Relaxed structures from a DFT study of interstitial Cl in Dy2O3 (Ia-3)

They can include metastable forms and reference structures, such as a clean host or a free molecule. Learned potentials proposed many of the starting structures, and made any amorphous part.

A periodic cell (ClDy32O48, charge +1), relaxed in r2SCAN:
81
Lattice="0 0 -10.5989 0 10.5989 0 10.5989 0 0" pbc="T T T"
Dy 7.902 2.301 -10.56
Dy 2.705 3.013 -10.568
Dy 0.013 5.383 -10.557
Dy 7.941 7.63 -10.59
Dy 2.674 8.285 -10.594
Dy 0.004 10.546 -10.567
O 3.824 1.377 -9.559
O 1.506 6.699 -9.553
O 9.115 9.22 -9.557
O 6.787 3.937 -9.55
O 9.568 1.503 -9.257
O 1.044 3.817 -9.257
O 6.348 6.802 -9.229
O 4.271 9.106 -9.235
O 6.67 1.048 -9.108
O 3.943 4.263 -9.107
O 9.228 6.368 -9.084
O 1.389 9.55 -9.094
Dy 5.31 2.657 -8.311
Dy 0.011 7.958 -8.301
Dy 2.345 5.325 -7.969
Dy 7.609 5.314 -7.957
Dy 3.012 10.594 -7.965
Dy 8.27 10.591 -7.971
Dy 0.009 2.658 -7.641
Dy 5.308 7.955 -7.612
O 1.391 1.071 -6.839
O 9.23 4.244 -6.812
O 3.942 6.359 -6.8
O 6.678 9.548 -6.802
O 4.315 1.484 -6.698
O 6.315 3.819 -6.686
O 1.062 6.838 -6.686
O 9.55 9.068 -6.694
O 9.065 1.332 -6.416
O 1.555 3.98 -6.417
O 6.808 6.675 -6.346
O 3.81 9.235 -6.347
Dy 2.781 2.343 -5.404
Dy 7.86 2.975 -5.379
Dy 0.018 5.394 -5.385
Dy 0.006 10.502 -5.408
Dy 5.306 5.327 -5.292
Dy 2.677 7.614 -5.301
Dy 7.942 8.295 -5.301
Dy 5.319 10.583 -5.295
O 6.806 1.375 -4.259
Cl 0.043 2.63 -4.301
O 3.818 3.937 -4.263
O 9.11 6.71 -4.252
O 1.509 9.199 -4.253
O 1.287 1.306 -4.079
O 9.374 3.979 -4.007
O 4.259 6.807 -3.921
O 6.363 9.104 -3.921
O 3.965 1.044 -3.817
O 6.662 4.27 -3.811
O 1.366 6.327 -3.825
O 9.258 9.589 -3.832
Dy 5.31 2.656 -2.99
Dy 0.011 7.958 -2.998
Dy 7.628 0.009 -2.655
Dy 2.994 5.305 -2.655
Dy 8.253 5.371 -2.63
Dy 2.365 10.548 -2.633
Dy 5.309 7.957 -2.31
Dy 10.585 2.684 -1.866
O 6.667 6.365 -1.492
O 3.948 9.551 -1.496
O 9.212 1.026 -1.43
O 6.348 1.498 -1.374
O 4.267 3.814 -1.374
O 1.396 4.308 -1.427
O 9.543 6.827 -1.366
O 1.075 9.097 -1.369
O 1.52 1.36 -1.008
O 9.073 3.979 -0.973
O 3.81 6.677 -1.049
O 6.807 9.237 -1.049
Dy 5.304 5.317 -0.005
Dy 5.311 10.597 -0.008

A periodic cell (ClDy32O48, atomic moments summing to 0.9 μB), relaxed in r2SCAN:
81
Lattice="0 0 -10.5989 0 10.5989 0 10.5989 0 0" pbc="T T T"
O 4.006 1.423 -9.696
O 6.779 3.941 -9.565
O 1.497 6.667 -9.574
O 9.106 9.235 -9.553
O 9.355 1.548 -9.19
O 0.948 3.981 -9.215
O 6.342 6.801 -9.231
O 4.292 9.087 -9.232
O 6.662 1.019 -9.105
Cl 1.425 1.403 -9.111
O 3.906 4.269 -9.131
O 9.2 6.346 -9.123
O 1.415 9.368 -9.043
Dy 5.308 2.638 -8.332
Dy 10.574 7.915 -8.264
Dy 2.288 5.301 -7.956
Dy 7.596 5.3 -7.96
Dy 8.273 0.013 -7.949
Dy 3.111 10.528 -7.942
Dy 10.505 2.691 -7.552
Dy 5.316 7.926 -7.599
O 9.192 4.301 -6.768
O 3.927 6.337 -6.798
O 6.667 9.543 -6.794
O 4.262 1.474 -6.705
O 6.334 3.805 -6.68
O 1.044 6.777 -6.663
O 9.536 9.098 -6.661
O 1.407 0.921 -6.621
O 1.466 3.891 -6.351
O 9.1 1.383 -6.316
O 6.797 6.665 -6.346
O 3.835 9.198 -6.314
Dy 2.657 2.292 -5.303
Dy 7.925 3.009 -5.294
Dy 5.293 5.291 -5.315
Dy 10.597 5.302 -5.284
Dy 2.648 7.601 -5.303
Dy 7.944 8.278 -5.298
Dy 5.322 10.597 -5.301
Dy 10.565 10.573 -5.257
O 6.799 1.375 -4.268
O 3.805 3.928 -4.27
O 9.109 6.67 -4.258
O 1.487 9.206 -4.25
O 1.036 1.498 -3.939
O 9.545 3.807 -3.937
O 4.26 6.797 -3.94
O 6.346 9.107 -3.937
O 3.937 1.043 -3.823
O 6.665 4.26 -3.809
O 1.376 6.341 -3.805
O 9.214 9.522 -3.775
Dy 5.306 2.647 -3.006
Dy 0.003 7.944 -2.988
Dy 7.612 0.002 -2.66
Dy 3.008 5.314 -2.676
Dy 8.28 5.306 -2.659
Dy 2.336 10.581 -2.674
Dy 0 2.665 -2.323
Dy 5.309 7.948 -2.325
O 9.241 1.046 -1.498
O 1.387 4.278 -1.511
O 6.67 6.346 -1.501
O 3.939 9.536 -1.513
O 6.355 1.487 -1.411
O 4.299 3.841 -1.413
O 9.524 6.828 -1.392
O 1.041 9.116 -1.359
O 1.542 1.417 -1.204
O 9.096 3.939 -1.069
O 3.81 6.67 -1.06
O 6.83 9.214 -1.085
Dy 2.71 3.07 -0.072
Dy 7.918 2.33 -0.016
Dy 5.308 5.322 -0.008
Dy 10.579 5.338 -0.033
Dy 7.943 7.614 -0.007
Dy 2.661 8.277 -0.004
Dy 5.34 10.588 -0.027
Dy 10.546 10.566 -0.029

A periodic cell (ClDy32O48, charge +1), relaxed in r2SCAN:
81
Lattice="0 0 -10.5989 0 10.5989 0 10.5989 0 0" pbc="T T T"
Dy 5.286 0.023 -10.568
Dy 8.013 2.247 -10.571
Dy 2.603 2.951 -10.597
Dy 10.595 5.284 -10.597
Dy 10.591 10.59 -10.586
Dy 2.574 8.365 -10.544
Cl 4.908 6.998 -10.209
O 1.477 6.68 -9.551
O 9.109 9.22 -9.555
O 3.791 1.394 -9.529
O 6.896 3.879 -9.493
O 9.583 1.465 -9.2
O 1.056 3.807 -9.223
O 4.023 4.215 -9.231
O 6.678 1.036 -9.08
O 9.182 6.352 -9.116
O 6.416 7.052 -9.129
O 4.26 9.267 -9.096
O 1.351 9.561 -9.07
Dy 10.583 7.932 -8.271
Dy 5.306 2.621 -8.245
Dy 2.366 5.304 -7.992
Dy 2.967 0.046 -7.912
Dy 7.621 5.295 -7.892
Dy 8.29 10.581 -7.927
Dy 0.002 2.653 -7.602
Dy 5.245 8.047 -7.468
O 1.337 1.063 -6.764
O 9.211 4.26 -6.804
O 3.931 6.35 -6.776
O 6.347 3.812 -6.653
O 1.063 6.776 -6.693
O 9.545 9.089 -6.654
O 6.671 9.582 -6.73
O 4.247 1.508 -6.642
O 1.516 3.936 -6.376
O 9.097 1.37 -6.341
O 6.789 6.685 -6.327
O 3.765 9.253 -6.272
Dy 2.617 2.306 -5.297
Dy 7.953 2.974 -5.297
Dy 0.011 5.295 -5.334
Dy 5.3 5.304 -5.278
Dy 2.627 7.593 -5.283
Dy 7.947 8.29 -5.27
Dy 5.285 10.597 -5.266
Dy 10.584 10.596 -5.284
O 6.802 1.347 -4.256
O 3.796 3.915 -4.294
O 9.12 6.666 -4.272
O 1.478 9.212 -4.239
O 9.571 3.78 -3.952
O 1.038 1.478 -3.912
O 4.235 6.776 -3.903
O 6.318 9.083 -3.892
O 3.903 1.015 -3.806
O 6.67 4.232 -3.784
O 1.353 6.322 -3.826
O 9.211 9.55 -3.776
Dy 5.287 2.587 -3.073
Dy 0.003 7.942 -3.001
Dy 2.923 5.239 -2.711
Dy 8.334 5.275 -2.686
Dy 2.301 10.582 -2.643
Dy 7.604 10.594 -2.637
Dy 10.585 2.625 -2.314
Dy 5.3 7.932 -2.293
O 9.221 1.019 -1.48
O 4.137 3.639 -1.495
O 1.329 4.231 -1.505
O 6.701 6.255 -1.521
O 3.919 9.528 -1.451
O 9.582 6.776 -1.391
O 1.029 9.091 -1.352
O 6.336 1.578 -1.345
O 3.624 6.632 -1.111
O 1.477 1.343 -1.042
O 9.08 3.907 -1.04
O 6.801 9.233 -1.042
Dy 5.512 4.724 -0.299
Dy 8.03 7.638 -0.065

A periodic cell (ClDy32O48, atomic moments summing to 0.9 μB), relaxed in r2SCAN:
81
Lattice="0 0 -10.5989 0 10.5989 0 10.5989 0 0" pbc="T T T"
Dy 5.428 10.577 -10.588
Dy 8.057 2.423 -10.525
O 3.936 1.345 -9.615
O 6.707 3.949 -9.621
O 9.189 9.245 -9.579
O 1.544 6.574 -9.541
Cl 1.366 3.233 -9.251
O 9.618 1.412 -9.162
O 3.984 4.281 -9.224
O 6.433 6.835 -9.247
O 4.306 9.094 -9.236
O 6.755 1.073 -9.088
O 9.357 3.829 -9.116
O 9.279 6.418 -9.107
O 1.443 9.533 -9.118
Dy 5.335 2.675 -8.331
Dy 0.076 7.952 -8.295
Dy 3.022 0.037 -7.973
Dy 7.693 5.238 -8.016
Dy 8.329 10.558 -7.956
Dy 2.456 5.353 -7.914
Dy 5.382 7.967 -7.63
Dy 10.37 2.67 -7.393
O 1.374 1.023 -6.78
O 4.006 6.372 -6.821
O 6.714 9.558 -6.804
O 4.269 1.521 -6.705
O 6.377 3.802 -6.698
O 1.149 6.821 -6.678
O 9.602 9.084 -6.674
O 9.177 4.376 -6.574
O 1.479 3.96 -6.383
O 6.858 6.684 -6.363
O 3.85 9.259 -6.369
O 9.045 1.34 -6.283
Dy 5.349 0.025 -5.332
Dy 2.66 2.324 -5.344
Dy 5.371 5.329 -5.332
Dy 0.061 5.354 -5.266
Dy 2.715 7.652 -5.309
Dy 7.994 8.295 -5.298
Dy 0.045 10.581 -5.296
Dy 7.956 3.04 -5.243
O 6.84 1.381 -4.259
O 3.838 3.956 -4.32
O 1.529 9.217 -4.274
O 9.166 6.716 -4.233
O 1.092 1.486 -3.958
O 4.325 6.836 -3.965
O 9.64 3.816 -3.934
O 6.393 9.15 -3.947
O 3.969 1.071 -3.832
O 6.724 4.296 -3.839
O 1.437 6.399 -3.793
O 9.276 9.564 -3.779
Dy 5.393 2.66 -3.076
Dy 0.048 7.964 -2.968
Dy 8.335 5.33 -2.682
Dy 3.055 5.354 -2.694
Dy 2.386 10.561 -2.703
Dy 7.678 0.05 -2.636
Dy 0.077 2.655 -2.338
Dy 5.367 7.989 -2.342
O 9.303 1.076 -1.457
O 4.484 3.947 -1.54
O 1.507 4.204 -1.498
O 6.747 6.412 -1.529
O 3.998 9.57 -1.494
O 6.349 1.524 -1.382
O 9.624 6.761 -1.351
O 1.11 9.102 -1.37
O 9.145 3.928 -1.203
O 1.631 1.336 -1.142
O 3.85 6.72 -1.098
O 6.888 9.247 -1.075
Dy 3.076 2.835 -0.381
Dy 0.099 0.024 -0.007
Dy 10.534 5.238 -0.003
Dy 5.358 5.387 -0.024
Dy 8.022 7.643 -0.019
Dy 2.708 8.278 -0.01

A periodic cell (ClDy32O48, charge -1), relaxed in r2SCAN:
81
Lattice="0 0 -10.5989 0 10.5989 0 10.5989 0 0" pbc="T T T"
O 3.806 1.378 -9.643
O 6.803 3.835 -9.589
O 1.461 6.653 -9.604
O 9.118 9.216 -9.583
Cl 6.653 0.476 -9.352
O 4.193 9.1 -9.419
O 1.037 3.817 -9.278
O 6.339 6.773 -9.313
O 9.499 1.526 -9.219
O 9.204 6.357 -9.178
O 1.353 9.528 -9.158
O 3.925 4.269 -9.136
Dy 10.57 7.949 -8.341
Dy 5.359 2.615 -8.181
Dy 2.314 5.306 -7.994
Dy 7.585 5.318 -8.007
Dy 2.983 10.595 -8.039
Dy 8.412 0.083 -7.659
Dy 5.309 7.979 -7.718
Dy 0.033 2.663 -7.628
O 1.385 1.008 -6.858
O 6.805 1.464 -6.852
O 9.199 4.253 -6.876
O 3.92 6.396 -6.877
O 6.223 4.019 -6.772
O 6.758 9.393 -6.848
O 4.1 1.532 -6.746
O 1.043 6.797 -6.725
O 9.619 9.093 -6.641
O 3.854 9.262 -6.469
O 1.501 3.934 -6.392
O 6.796 6.685 -6.402
O 9.365 1.441 -6.201
Dy 5.504 0.174 -5.548
Dy 7.819 2.895 -5.502
Dy 5.287 5.36 -5.359
Dy 2.663 7.64 -5.387
Dy 2.648 2.312 -5.335
Dy 10.575 5.275 -5.349
Dy 7.944 8.25 -5.32
Dy 0.084 10.576 -5.293
O 3.792 3.946 -4.315
O 9.104 6.644 -4.297
O 1.528 9.196 -4.278
O 6.831 1.395 -4.152
O 1.069 1.494 -3.956
O 9.582 3.803 -3.97
O 4.201 6.805 -3.997
O 6.369 9.113 -4.009
O 6.66 4.27 -3.907
O 1.364 6.336 -3.872
O 3.949 1.064 -3.841
O 9.249 9.536 -3.813
Dy 5.301 2.676 -3.059
Dy 10.594 7.922 -3.031
Dy 2.967 5.289 -2.716
Dy 8.285 5.267 -2.746
Dy 2.273 10.598 -2.741
Dy 7.603 10.575 -2.692
Dy 0.009 2.655 -2.382
Dy 5.307 7.888 -2.428
O 3.791 9.374 -1.729
O 6.667 6.309 -1.567
O 9.24 1.05 -1.538
O 1.354 4.26 -1.546
O 6.308 1.529 -1.413
O 4.236 3.788 -1.426
O 9.529 6.792 -1.423
O 0.983 9.108 -1.412
O 6.665 9.216 -1.154
O 1.527 1.358 -1.078
O 9.104 3.923 -1.114
O 3.797 6.615 -1.096
Dy 4.94 0.009 -0.428
Dy 8.002 2.349 -0.128
Dy 7.916 7.655 -0.056
Dy 2.585 8.217 -0.083
Dy 2.651 3.014 -0.028
Dy 5.295 5.256 -0.048
Dy 10.57 5.304 -0.044
Dy 10.57 10.59 -0.007

A periodic cell (ClDy32O48, charge -1), relaxed in r2SCAN:
81
Lattice="0 0 -10.5989 0 10.5989 0 10.5989 0 0" pbc="T T T"
Dy 7.966 2.371 -10.559
Dy 5.26 5.423 -10.589
Dy 2.635 8.329 -10.546
O 6.758 3.983 -9.568
O 9.035 9.265 -9.572
O 3.791 1.448 -9.527
O 1.461 6.696 -9.549
O 1.034 3.839 -9.25
O 6.344 6.868 -9.255
O 9.546 1.512 -9.219
O 9.202 6.383 -9.154
O 4.264 9.172 -9.241
O 6.643 1.11 -9.084
O 3.903 4.302 -9.088
O 1.33 9.588 -9.089
Dy 5.274 2.694 -8.269
Dy 10.558 7.977 -8.294
Dy 8.231 0.032 -7.961
Dy 2.951 0.066 -7.972
Dy 7.608 5.351 -7.989
Dy 2.292 5.378 -7.949
Dy 5.284 8.004 -7.656
Dy 10.578 2.696 -7.646
O 1.336 1.127 -6.812
O 9.239 4.313 -6.84
O 3.922 6.409 -6.829
O 6.613 9.59 -6.766
O 6.366 3.833 -6.716
O 1.008 6.842 -6.694
O 9.498 9.159 -6.711
O 4.196 1.521 -6.572
O 3.762 9.247 -6.542
O 9.06 1.425 -6.401
O 1.499 3.984 -6.361
O 6.803 6.72 -6.409
Dy 5.29 5.348 -5.384
Dy 10.531 0.05 -5.337
Dy 2.589 2.432 -5.34
Dy 7.961 3.036 -5.345
Dy 0.018 5.37 -5.329
Dy 7.941 8.321 -5.328
Dy 2.746 7.762 -5.194
Dy 5.173 10.425 -5.232
O 1.201 9.156 -4.382
O 3.896 3.947 -4.269
O 9.107 6.706 -4.296
O 6.782 1.509 -4.2
O 9.602 3.814 -3.956
O 1.085 1.458 -3.946
O 6.813 4.472 -3.949
O 4.31 6.658 -3.929
O 6.474 9.13 -3.931
O 3.772 9.263 -3.895
O 1.368 6.368 -3.794
O 9.183 9.629 -3.812
Cl 3.983 1.322 -3.249
Dy 10.508 7.951 -3.043
Dy 5.641 3.08 -2.832
Dy 7.586 0.08 -2.669
Dy 2.997 5.33 -2.676
Dy 8.345 5.374 -2.654
Dy 2.152 10.302 -2.696
Dy 5.086 8.152 -2.455
Dy 0.024 2.633 -2.319
O 9.221 1.077 -1.49
O 1.37 4.259 -1.514
O 6.664 6.301 -1.51
O 9.523 6.827 -1.379
O 0.955 9.033 -1.352
O 6.404 1.637 -1.327
O 4.273 3.923 -1.339
O 3.791 9.647 -1.294
O 9.109 3.948 -1.065
O 3.741 6.745 -1.071
O 6.703 9.299 -1.086
O 1.455 1.369 -1.011
Dy 7.881 7.666 -0.072
Dy 10.568 0.027 -0.002
Dy 5.255 0.078 -0.016
Dy 2.638 3.013 -0.029
Dy 10.597 5.34 -0.02

A periodic cell (ClDy32O48, charge -1), relaxed in r2SCAN:
81
Lattice="0 0 -10.5989 0 10.5989 0 10.5989 0 0" pbc="T T T"
Dy 0.088 0.011 -10.591
Dy 5.434 10.598 -10.595
Dy 10.447 5.223 -10.505
Dy 8.171 2.458 -10.423
O 3.93 1.346 -9.609
O 6.684 3.93 -9.644
O 9.184 9.242 -9.598
O 1.54 6.58 -9.526
Cl 1.349 3.27 -9.283
O 6.427 6.824 -9.257
O 3.972 4.279 -9.22
O 4.321 9.092 -9.238
O 6.763 1.073 -9.081
O 9.664 1.299 -9.131
O 9.281 3.89 -9.117
O 9.265 6.539 -9.1
O 1.46 9.53 -9.125
Dy 5.343 2.681 -8.334
Dy 0.08 7.971 -8.288
Dy 7.783 5.191 -8.085
Dy 3.03 0.028 -7.971
Dy 8.342 10.547 -7.969
Dy 2.445 5.35 -7.915
Dy 5.395 7.949 -7.628
Dy 10.312 2.697 -7.5
O 1.384 1.013 -6.788
O 3.999 6.365 -6.825
O 6.709 9.548 -6.795
O 4.273 1.517 -6.705
O 6.386 3.795 -6.704
O 1.143 6.817 -6.668
O 9.602 9.088 -6.666
O 9.175 4.377 -6.546
O 1.471 3.952 -6.406
O 3.853 9.251 -6.367
O 9.047 1.351 -6.29
O 6.858 6.694 -6.343
Dy 2.647 2.321 -5.358
Dy 5.388 5.326 -5.35
Dy 0.043 0 -5.305
Dy 5.353 0.022 -5.333
Dy 0.062 5.334 -5.266
Dy 2.712 7.649 -5.309
Dy 7.991 8.295 -5.293
Dy 7.964 3.042 -5.246
O 6.841 1.38 -4.259
O 3.832 3.956 -4.334
O 1.527 9.221 -4.279
O 9.169 6.71 -4.235
O 1.09 1.49 -3.957
O 4.328 6.836 -3.97
O 9.645 3.811 -3.922
O 6.394 9.154 -3.939
O 3.963 1.065 -3.841
O 6.722 4.293 -3.837
O 1.439 6.399 -3.793
O 9.278 9.57 -3.771
Dy 5.384 2.655 -3.075
Dy 0.046 7.96 -2.967
Dy 3.054 5.346 -2.698
Dy 8.338 5.328 -2.673
Dy 2.384 10.564 -2.699
Dy 7.678 0.068 -2.62
Dy 0.091 2.666 -2.325
Dy 5.366 7.989 -2.341
O 4.475 3.938 -1.541
O 1.517 4.201 -1.504
O 6.736 6.407 -1.538
O 3.997 9.57 -1.496
O 9.312 1.086 -1.445
O 6.329 1.518 -1.396
O 1.126 9.083 -1.38
O 9.607 6.763 -1.348
O 9.152 3.932 -1.21
O 1.641 1.332 -1.137
O 3.848 6.715 -1.101
O 6.881 9.259 -1.078
Dy 3.067 2.835 -0.372
Dy 5.36 5.378 -0.026
Dy 8.018 7.655 -0.02
Dy 2.713 8.274 -0.01

A periodic cell (ClDy64O96, charge -1), relaxed in r2SCAN:
161
Lattice="-10.5989 -10.5989 0 -10.5989 0 -10.5989 0 -10.5989 -10.5989" pbc="T T T"
Dy -10.607 -10.61 -21.16
O -12.051 -11.982 -20.131
O -14.846 -14.413 -19.857
O -17.262 -16.949 -19.696
Dy -13.587 -15.9 -18.565
Dy -15.88 -13.221 -18.272
Dy -12.774 -10.522 -18.208
Dy -10.552 -7.933 -18.171
O -17.254 -14.83 -17.425
O -14.426 -11.828 -17.392
O -9.155 -9.562 -17.382
O -16.916 -19.701 -17.252
O -14.857 -17.402 -17.278
O -11.567 -12.103 -17.19
O -14.394 -14.568 -16.956
O -19.676 -17.26 -16.937
O -11.809 -9.161 -16.756
Dy -13.249 -18.21 -15.915
Dy -15.896 -15.88 -15.931
Dy -18.512 -13.543 -15.933
Dy -13.252 -12.959 -15.865
Dy -7.925 -8.284 -15.893
Dy -10.504 -10.623 -15.836
O -14.401 -19.829 -14.862
O -17.388 -17.255 -14.865
O -12.087 -14.568 -14.84
O -9.075 -12.018 -14.82
O -14.356 -9.204 -14.694
O -11.641 -17.421 -14.532
O -16.937 -14.389 -14.547
O -14.815 -12.076 -14.54
O -9.509 -9.091 -14.507
O -11.612 -6.777 -14.521
O -14.518 -16.929 -14.428
O -9.235 -14.887 -14.406
O -19.813 -14.833 -14.421
O -11.939 -11.669 -14.37
O -6.661 -9.56 -14.35
Dy -15.891 -18.51 -13.623
Dy -10.602 -13.284 -13.583
Dy -18.206 -15.879 -13.263
Dy -12.905 -15.909 -13.262
Dy -8.357 -10.608 -13.275
Dy -2.998 -10.611 -13.261
Dy -12.903 -5.326 -13.286
Dy -13.572 -10.612 -13.232
Dy -5.293 -13.332 -12.952
Dy -10.572 -18.572 -12.924
Dy -15.884 -13.232 -12.934
Dy -10.607 -7.926 -12.919
O -6.808 -11.824 -12.286
O -11.964 -20.16 -12.095
O -9.233 -16.96 -12.094
O -14.524 -14.868 -12.106
O -17.26 -11.648 -12.098
O -11.952 -9.544 -12.087
O -9.227 -6.326 -12.099
O -11.641 -14.433 -11.969
O -20.147 -12.086 -11.97
O -9.611 -12.101 -11.968
O -4.269 -9.071 -12.015
O -6.346 -6.793 -11.985
O -11.662 -3.78 -11.979
O -14.859 -9.106 -11.926
O -12.079 -17.283 -11.668
O -3.916 -11.974 -11.726
O -6.802 -14.584 -11.645
O -17.383 -14.53 -11.649
O -14.408 -11.988 -11.632
O -9.073 -9.237 -11.624
O -12.096 -6.667 -11.645
Dy -5.664 -10.583 -10.995
Dy -2.586 -8.251 -10.677
Dy -7.94 -18.22 -10.596
Dy -10.598 -15.92 -10.586
Dy -13.25 -13.603 -10.608
Dy -8.008 -12.985 -10.633
Dy -18.541 -12.906 -10.605
Dy -15.888 -10.606 -10.597
Dy -10.605 -10.598 -10.595
Dy -13.245 -8.292 -10.601
Dy -7.945 -7.576 -10.584
Dy -15.886 -5.32 -10.611
Dy -10.617 -5.278 -10.609
Dy -5.302 -5.329 -10.59
Dy -13.269 -2.931 -10.601
O -9.121 -14.557 -9.556
O -12.109 -11.976 -9.558
O -6.788 -9.22 -9.61
O -14.399 -6.686 -9.553
O -9.107 -3.919 -9.557
O -17.387 -9.233 -9.546
O -3.789 -6.755 -9.545
O -6.403 -12.092 -9.375
Cl -3.94 -10.135 -9.312
O -9.534 -17.398 -9.227
O -14.855 -14.417 -9.238
O -16.937 -12.106 -9.229
O -11.648 -9.106 -9.225
O -1.083 -9.074 -9.174
O -9.569 -6.783 -9.233
O -11.97 -14.854 -9.12
O -9.249 -11.678 -9.12
O -14.522 -9.561 -9.095
O -6.669 -6.334 -9.092
O -11.983 -4.243 -9.116
O -9.212 -1.04 -9.095
Dy -10.61 -13.256 -8.289
Dy -15.889 -7.956 -8.292
Dy -10.605 -2.647 -8.296
Dy -5.238 -7.976 -8.131
Dy -12.908 -10.599 -7.952
Dy -7.624 -10.601 -8.001
Dy -8.289 -5.303 -7.952
Dy -8.277 -15.893 -7.945
Dy -18.185 -10.604 -7.946
Dy -3.004 -5.28 -7.945
Dy -10.602 -7.954 -7.617
Dy -5.299 -2.649 -7.608
O -14.533 -11.624 -6.797
O -9.272 -9.581 -6.824
O -3.784 -9.131 -6.808
O -11.977 -6.351 -6.805
O -1.381 -6.343 -6.823
O -6.685 -4.227 -6.802
O -9.533 -14.388 -6.679
O -11.645 -12.097 -6.678
O -6.515 -9.07 -6.721
O -4.362 -6.566 -6.717
O -9.567 -3.821 -6.672
O -6.739 -11.937 -6.436
O -9.113 -6.68 -6.354
O -12.104 -9.23 -6.346
O -3.797 -3.872 -6.349
O -6.797 -1.376 -6.334
Dy -5.094 -10.423 -5.5
Dy -2.767 -7.703 -5.44
Dy -13.242 -12.898 -5.306
Dy -10.595 -10.601 -5.311
Dy -7.961 -8.299 -5.296
Dy -10.595 -5.32 -5.31
Dy -5.303 -5.259 -5.28
Dy -0.017 -5.308 -5.294
Dy -7.96 -3.011 -5.308
Dy -5.302 -0.013 -5.289
O -9.087 -11.961 -4.268
O -6.8 -6.673 -4.259
O -1.49 -3.917 -4.264
O -9.558 -9.122 -3.928
O -6.391 -3.812 -3.931
O -4.255 -1.514 -3.947
O -11.967 -11.638 -3.799
O -6.641 -9.54 -3.846
O -3.936 -6.345 -3.836
Dy -10.589 -13.244 -2.995
Dy -5.289 -7.966 -2.983
Dy -8.251 -10.596 -2.673
Dy -7.618 -5.334 -2.656
O -3.921 -4.285 -1.507
O -6.35 -6.819 -1.367
O -9.089 -9.235 -1.051
